Trigonal Pb6SnTe7 from first principles

This crystal was modelled from Pb6SnS7 (R-3; itself made from PbS by substitution) by replacing S by Te.

How was it computed?
VASP relaxed the cell in PBEsol, with PBE PAW potentials (Sn_d, Te, Pb_d), a 450 eV cutoff, Gaussian smearing of 0.02 eV. That geometry also served for the hybrid HSE03 (VASP). A copy was also relaxed with the machine-learned potential SevenNet-0.

Computing times, on virtual CPUs of a shared server
Method | k-points | One run
PBEsol (VASP) | 4×4×4 | 3.6 min on 4 CPUs
rSCAN (VASP) | 4×4×4 | 5.6 min on 4 CPUs
HSE03 (VASP) | 2×2×2 | 5.4 min on 12 CPUs
SevenNet-0 | n/a | under 1 s on 1 CPU
One run is the wall time to compute the 14-atom cell from scratch, at fixed geometry with those k-points, plus any analysis of its bands, orbitals and charges, which differs between methods.

Spin-orbit coupling is left out of the properties listed below, though the crystal holds Pb and Te.

Where are the atoms?
The crystal is trigonal (R-3). Its primitive cell in POSCAR format:
Pb6SnTe7
1.0
6.0074 3.7071 3.4684
0 3.7071 -6.9367
-6.0074 3.7071 3.4684
Te Sn Pb
7 1 6
Direct
0.2889 0.5687 0.1475
0 0 0
0.7111 0.4313 0.8525
0.4313 0.8525 0.7111
0.1475 0.2889 0.5687
0.8525 0.7111 0.4313
0.5687 0.1475 0.2889
0.5 0.5 0.5
0.7881 0.074 0.6424
0.2119 0.926 0.3576
0.926 0.3576 0.2119
0.6424 0.7881 0.074
0.3576 0.2119 0.926
0.074 0.6424 0.7881

What does the calculation predict?
Band gap (eV): PBEsol gives 0.48, HSE03 gives 0.75
Formation energy (eV/atom): PBEsol gives −0.361, SevenNet-0 gives −0.419
Volume per atom (Å³): PBEsol gives 33.10, SevenNet-0 gives 35.06
Bulk modulus (GPa): SevenNet-0 gives 38
Shear modulus (GPa): SevenNet-0 gives 21

In PBEsol the gap is direct; the valence edge is mainly Te p and Pb s; the conduction edge is mainly Pb p and Te s.

What is known of its stability?
The polar vibrations of monochalcogenides of Ge, Sn or Pb are sensitive to the pseudopotential, the basis and, with a narrow gap or none, the k-mesh. Under one functional, two programs can differ on them by tens of cm⁻¹, and even on whether the cell is stable, so a difference between methods needn't come from the functional. At 0 K, local-orbital PBE in the program CP2K finds a vibration that is very soft or unstable.